Relaxed structures: TiWMoNi

Films of TiWMoNi with (110) faces were cut to different thicknesses. Each has the bulk's composition, and bare surfaces. The in-plane lattice was held at the bulk's, and all atoms relaxed.

The (110) surface of TiWMoNi (F-43m), 4.4 Å film, relaxed in PBE (Quantum ESPRESSO):
8
Lattice="6.1826 0 0 0 4.3718 0 0 0 15.1855" pbc="T T F"
Mo 2.912 2.186 6.43
Ti 4.742 0 6.49
Ni 0.106 2.186 6.475
W 1.514 0 6.936
W 4.605 2.186 8.25
Ni 3.197 0 8.711
Ti 1.651 2.186 8.696
Mo 6.004 0 8.755

The (110) surface of TiWMoNi (F-43m), 6.6 Å film, relaxed in PBE (Quantum ESPRESSO):
12
Lattice="6.1826 0 0 0 4.3718 0 0 0 17.371" pbc="T T F"
Ti 4.635 0 6.46
Mo 3.057 2.186 6.543
W 1.566 0 6.637
Ni 0.019 2.186 6.682
Ni 3.146 0 8.686
Mo 6.144 0 8.686
Ti 1.604 2.186 8.686
W 4.555 2.186 8.686
W 1.566 0 10.734
Ni 0.019 2.186 10.689
Mo 3.057 2.186 10.828
Ti 4.635 0 10.912

The (110) surface of TiWMoNi (F-43m), 8.7 Å film, relaxed in PBE (Quantum ESPRESSO):
16
Lattice="6.1826 0 0 0 4.3718 0 0 0 19.5565" pbc="T T F"
Ti 4.619 0 6.497
W 1.55 0 6.616
Mo 3.058 2.186 6.553
Ni 0.063 2.186 6.653
W 4.591 2.186 8.61
Mo 6.172 0 8.686
Ti 1.585 2.186 8.669
Ni 3.093 0 8.763
Ni 0.001 2.186 10.793
W 1.499 0 10.947
Ti 4.676 0 10.888
Mo 3.081 2.186 10.87
Ni 3.154 0 12.904
W 4.641 2.186 12.941
Mo 6.15 0 13.004
Ti 1.528 2.186 13.059
